CdSnGeO4 (Pmc21)

The starting structure is that of Cd2SnO4 (Pbam), with 1/2 of the Cd replaced by Ge in one ordered arrangement.

Method
We optimised the atoms and lattice with plane-wave r2SCAN in our DFT code, keeping the symmetry. For comparison we relaxed it with the hybrid HSE06 (our DFT code) and PBEsol (our DFT code).

Computing times, on virtual CPUs of a shared AMD EPYC server
Method | k-points | One run
r2SCAN (our DFT code) | 9×3×5 | 2 min on 1 CPU
PBEsol (our DFT code) | 9×3×5 | 64 s on 1 CPU
SCAN+rVV10 (VASP) | 9×3×5 | not given
r2SCAN+rVV10 (our DFT code) | 9×3×5 | 56 s on 1 CPU
r2SCAN0 (VASP) | 5×2×3 | not given
HSE06 (our DFT code) | 9×3×5 | 89 s on 4 CPUs
One run is the wall time to compute the 14-atom cell from scratch, at fixed geometry with those k-points, plus any analysis of its bands, orbitals and charges, which differs between methods.

Structure
The crystal is orthorhombic (Pmc21). Its primitive cell in extended XYZ format, in Å:
14
Lattice="3.173 0 0 0 9.3604 0 0 0 6.177" pbc="T T T"
O 0 0.372 3.909
O 0 3.934 1.839
O 0 8.988 0.82
O 0 5.427 4.927
O 1.586 7.886 5.128
O 1.586 6.279 1.086
O 1.586 3.081 4.175
O 1.586 1.474 2.04
Ge 1.586 8.664 3.382
Ge 1.586 0.696 0.293
Cd 1.586 5.305 3.182
Cd 1.586 4.055 0.093
Sn 0 2.304 3.094
Sn 0 7.056 0.005

Properties
Property | Method and value
Band gap (eV) | r2SCAN gives 0.86, HSE06 gives 1.12, PBEsol gives 0.30
Formation energy (eV/atom) | r2SCAN gives −1.404, HSE06 gives −1.237, PBEsol gives −1.315
Volume per atom (Å³) | r2SCAN gives 13.10, HSE06 gives 13.10, PBEsol gives 13.07
Bulk modulus (GPa) | PBEsol gives 101
Harmonic-mean electron mass (m_e) | r2SCAN gives 1.286, HSE06 gives 0.824
Harmonic-mean hole mass (m_e) | r2SCAN gives 0.85, HSE06 gives 0.76, PBEsol gives 0.67

In r2SCAN the gap is indirect; the valence edge is mainly Ge s and O p. r2SCAN0 typically makes a semiconductor's gap 0.7 eV too wide. The hybrid r2SCAN0 in the program VASP disagrees on the band gap, giving 2.19 eV.

Stability
At 0 K, r2SCAN finds no imaginary vibration at the zone centre.